Relaxed structures: CaAg2Ga

Films of CaAg2Ga were cut with (10-10) or (11-20) faces. Each has the bulk's composition, and bare surfaces. Indices refer to the conventional cell of the ordered crystal (R-3m). The in-plane lattice was held at the bulk's, and all atoms relaxed.

The (11-20) surface of CaAg2Ga (R-3m), 11.3 Å film, relaxed in r2SCAN:
20
Lattice="7.1461 -0.0598 0 -1.2866 5.3513 0 0 0 22.0564" pbc="T T F"
Ag 4.997 0.434 6.507
Ga -0.643 2.676 6.499
Ag 0.863 4.858 6.507
Ca 2.93 2.646 6.597
Ga 3.573 -0.03 8.724
Ca 0 0 8.761
Ag 5.092 2.237 8.793
Ag 0.768 3.055 8.793
Ag 4.963 0.386 11.028
Ca 2.93 2.646 11.028
Ga -0.643 2.676 11.028
Ag 0.897 4.905 11.028
Ca 0 0 13.295
Ga 3.573 -0.03 13.332
Ag 5.092 2.237 13.264
Ag 0.768 3.055 13.264
Ag 4.997 0.434 15.55
Ca 2.93 2.646 15.46
Ag 0.863 4.858 15.55
Ga -0.643 2.676 15.558

The (11-20) surface of CaAg2Ga (R-3m), 11.3 Å film, relaxed in PBEsol:
20
Lattice="7.0453 0 0 -1.2245 5.2566 0 0 0 22.0564" pbc="T T F"
Ag 4.952 0.441 6.534
Ga -0.612 2.628 6.519
Ag 0.868 4.816 6.534
Ca 2.91 2.628 6.556
Ga 3.523 0 8.738
Ca 0 0 8.767
Ag 5.012 2.264 8.799
Ag 0.809 2.993 8.799
Ag 4.917 0.397 11.028
Ga -0.612 2.628 11.028
Ca 2.91 2.628 11.028
Ag 0.904 4.859 11.028
Ca 0 0 13.289
Ga 3.523 0 13.319
Ag 5.012 2.264 13.257
Ag 0.809 2.993 13.257
Ag 4.952 0.441 15.522
Ga -0.612 2.628 15.537
Ca 2.91 2.628 15.501
Ag 0.868 4.816 15.522
